Crystal record: YTiB4 (Immm)

This crystal was derived from YZrB4 (Immm) by replacing Zr by Ti.

r2SCAN: meta-GGA DFT (our DFT code), gave the structure
PBEsol: plane-wave DFT (our DFT code), relaxed for itself

Computing times, on virtual CPUs of a shared AMD EPYC server
Method | k-points | One run
r2SCAN (our DFT code) | 14×14×14 | 87 s on 1 CPU
PBEsol (our DFT code) | 14×14×14 | 50 s on 1 CPU
mBEEF (VASP) | 14×14×14 | not given
MS2 (GPAW) | 14×14×14 | not given
HSE06 (our DFT code) | 11×11×11 | 32 s on 6 CPUs
HISS (our DFT code) | 11×11×11 | 35 s on 6 CPUs
PBEsol+DMFT (w2dynamics) | 12×12×12 | not given
One run is the wall time to compute the 6-atom cell from scratch, at fixed geometry with those k-points, plus any analysis of its bands, orbitals and charges, which differs between methods. DMFT's k-points and times are for primitive cells, which can have fewer atoms, and one run covers its bands and all the iterations of its loop.

The plasma energy is the unscreened one, from the bands' slopes on the Fermi surface, which was sampled on a fine grid of its own, and not on the k-mesh. It is not the plasmon's energy, which is shifted by transitions between bands. Among metals that have been measured, Drude fits to optical data mostly come within 10% of such values for simple and noble metals. They are up to about 40% lower for transition metals and their compounds, and lower still for strongly correlated ones. The mean over directions is a root mean square. The resistivity is only the part that phonons cause in a perfect, ordered crystal, by the Boltzmann equation with harmonic phonons and no thermal expansion. In tests, half of 74 compounds measured 1.1 to 2 times r2SCAN's value, or 1.2 to 2.1 times PBEsol's, in part from their defects. A quarter measured more, carbides often several times as much, and a few about a third less than was computed. The mean over directions is the inverse of the mean conductivity, and is near a polycrystal's value.

Formation energy (eV/atom): r2SCAN gives −0.743, PBEsol gives −0.751
Volume per atom (Å³): r2SCAN gives 10.35, PBEsol gives 10.11
Resistivity from phonons at 300 K (mean over directions), in μΩ cm: r2SCAN gives 12.1, PBEsol gives 10.7
Drude plasma energy (mean over directions), in eV: r2SCAN gives 4.79, PBEsol gives 4.84

It has no band gap in r2SCAN, and the states at the Fermi level are mainly Ti d and Y d. It has none in HSE06 or HISS either. Dynamical mean-field theory (PBEsol+DMFT in w2dynamics; U = 3.7 eV and J = 0.57 eV on Ti d) describes the paramagnet at 600 K. Such results depend on U and J. The paramagnet is a Fermi liquid. It has a mass enhancement of 1.1 and no large unscreened d moment.

At 0 K, r2SCAN finds no imaginary vibration in a supercell of 750 atoms.

data_YTiB4
_symmetry_space_group_name_H-M 'Immm'
_symmetry_Int_Tables_number 71
_cell_length_a 3.157
_cell_length_b 5.479
_cell_length_c 7.18
_cell_angle_alpha 90
_cell_angle_beta 90
_cell_angle_gamma 90
loop_
_atom_site_label
_atom_site_fract_x
_atom_site_fract_y
_atom_site_fract_z
B1 0 0.3347 0.2465
Y1 0 0 0
Ti1 0 0 0.5